Computed properties of MgHgZn3Te5 (Imm2)

MgHgZn3Te5 was built from MgCdZn3Se5 (Imm2; itself made from CdZn4Se5 by substitution) by replacing Cd by Hg, then replacing Se by Te.

Method
We optimised the atoms and lattice with plane-wave HSE06 in VASP, keeping the symmetry. For comparison we relaxed it with r2SCAN (VASP) and the machine-learned potential PET-MAD-S 1.6.

Computing times, on virtual CPUs of a shared Intel Xeon server
Method | k-points | One run
HSE06 (VASP) | 3×3×3 | 11 min on 16 CPUs
r2SCAN (VASP) | 6×6×6 | 6.1 min on 8 CPUs
rSCAN (VASP) | 6×6×6 | 19 min on 4 CPUs
v2-sregTM (VASP) | 6×6×6 | 7.7 min on 4 CPUs
PET-MAD-S 1.6 | n/a | under 1 s on 1 CPU
One run is the wall time to compute the 10-atom cell from scratch, at fixed geometry with those k-points, plus any analysis of its bands, orbitals and charges, which differs between methods. Semilocal runs correct the energies, forces and stresses of HSE06 (VASP) for a coarse k-mesh, and a single run's time leaves them out.

Spin-orbit coupling is left out of the properties listed below, though the crystal holds Hg and Te. The HSE06 k-mesh is coarse, which can put its gap about 0.1 eV off.

Structure
The crystal is orthorhombic (Imm2). Its primitive cell in extended XYZ format, in Å:
10
Lattice="0 -4.4365 0 -4.4367 0 0 2.2183 -2.2183 -15.799" pbc="T T T"
Mg 0 -4.437 -9.434
Zn 0 -4.437 -3.258
Zn -2.218 -2.218 -6.26
Zn -2.218 -2.218 -12.611
Te -2.218 -4.437 -7.761
Te 0 -2.218 -11.108
Te -2.218 -4.437 -14.098
Te -2.218 -4.437 -1.772
Te 0 -2.218 -4.759
Hg -2.218 -2.218 -0.035

Properties
Property | HSE06 | r2SCAN | PET-MAD-S 1.6
Band gap (eV) | 1.66 | 1.26 | n/a
Formation energy (eV/atom) | −0.618 | −0.576 | −0.606
Volume per atom (Å³) | 31.10 | 30.89 | 30.81
Bulk modulus (GPa) | n/a | n/a | 43

In HSE06 the gap is direct; the valence edge is mainly Te p; the conduction edge is mainly Te s and Zn s. Local-orbital WC in the program SIESTA disagrees on the formation energy, giving −0.349 eV/atom. PBEsol in the program VASP disagrees on the band gap, giving 0.79 eV. The hybrid RS-DDH in the program VASP has no result, as it needs a permittivity, and no sound one was reached.

Stability
At 0 K, PET-MAD-S 1.6 finds no imaginary vibration in a supercell of 40 atoms.